Relaxed structures: Ga4B3As7

In Ga4B3As7, every Ga atom was replaced by Al or In. Each began in the structure of Ga4B3As7, and the atoms and the lattice relaxed within its symmetry.

Al4B3As7 (R3m), relaxed in PBEsol (VASP):
{"group": "R3m", "cell": {"a": 3.73, "c": 65.798}, "sites": [["Al", "3a", 0, 0, 0.1439], ["Al", "3a", 0, 0, 0.571], ["Al", "3a", 0, 0, 0.7167], ["Al", "3a", 0, 0, 0.9981], ["As", "3a", 0, 0, 0.035], ["As", "3a", 0, 0, 0.1814], ["As", "3a", 0, 0, 0.3164], ["As", "3a", 0, 0, 0.4622], ["As", "3a", 0, 0, 0.6085], ["As", "3a", 0, 0, 0.7542], ["As", "3a", 0, 0, 0.8893], ["B", "3a", 0, 0, 0.2849], ["B", "3a", 0, 0, 0.4306], ["B", "3a", 0, 0, 0.8578]]}

In4B3As7 (R3m), relaxed in r2SCAN (VASP):
{"group": "R3m", "cell": {"a": 3.923, "c": 69.323}, "sites": [["As", "3a", 0, 0, 0.1123], ["As", "3a", 0, 0, 0.2441], ["As", "3a", 0, 0, 0.3912], ["As", "3a", 0, 0, 0.5388], ["As", "3a", 0, 0, 0.6859], ["As", "3a", 0, 0, 0.8176], ["As", "3a", 0, 0, 0.9654], ["B", "3a", 0, 0, 0.1419], ["B", "3a", 0, 0, 0.5683], ["B", "3a", 0, 0, 0.7154], ["In", "3a", 0, 0, 0.0026], ["In", "3a", 0, 0, 0.282], ["In", "3a", 0, 0, 0.429], ["In", "3a", 0, 0, 0.8554]]}

In4B3As7 (R3m), relaxed in PBEsol (VASP):
{"group": "R3m", "cell": {"a": 3.889, "c": 69.372}, "sites": [["As", "3a", 0, 0, 0.1126], ["As", "3a", 0, 0, 0.2439], ["As", "3a", 0, 0, 0.3911], ["As", "3a", 0, 0, 0.5389], ["As", "3a", 0, 0, 0.6862], ["As", "3a", 0, 0, 0.8175], ["As", "3a", 0, 0, 0.9654], ["B", "3a", 0, 0, 0.1421], ["B", "3a", 0, 0, 0.5684], ["B", "3a", 0, 0, 0.7157], ["In", "3a", 0, 0, 0.0025], ["In", "3a", 0, 0, 0.2816], ["In", "3a", 0, 0, 0.4289], ["In", "3a", 0, 0, 0.8552]]}

Al4B3As7 (R3m), held on the lattice of Ga4B3As7, relaxed in r2SCAN (VASP):
{"group": "R3m", "cell": {"a": 3.745, "c": 65.077}, "sites": [["Al", "3a", 0, 0, 0.0019], ["Al", "3a", 0, 0, 0.2836], ["Al", "3a", 0, 0, 0.4291], ["Al", "3a", 0, 0, 0.8564], ["As", "3a", 0, 0, 0.1104], ["As", "3a", 0, 0, 0.246], ["As", "3a", 0, 0, 0.3916], ["As", "3a", 0, 0, 0.5376], ["As", "3a", 0, 0, 0.6832], ["As", "3a", 0, 0, 0.8188], ["As", "3a", 0, 0, 0.9648], ["B", "3a", 0, 0, 0.1422], ["B", "3a", 0, 0, 0.5694], ["B", "3a", 0, 0, 0.715]]}

Al4B3As7 (R3m), held on the lattice of Ga4B3As7, relaxed in PBEsol (VASP):
{"group": "R3m", "cell": {"a": 3.731, "c": 65.044}, "sites": [["Al", "3a", 0, 0, 0.0019], ["Al", "3a", 0, 0, 0.2833], ["Al", "3a", 0, 0, 0.429], ["Al", "3a", 0, 0, 0.8562], ["As", "3a", 0, 0, 0.1106], ["As", "3a", 0, 0, 0.2458], ["As", "3a", 0, 0, 0.3915], ["As", "3a", 0, 0, 0.5378], ["As", "3a", 0, 0, 0.6835], ["As", "3a", 0, 0, 0.8186], ["As", "3a", 0, 0, 0.9649], ["B", "3a", 0, 0, 0.1423], ["B", "3a", 0, 0, 0.5695], ["B", "3a", 0, 0, 0.7152]]}
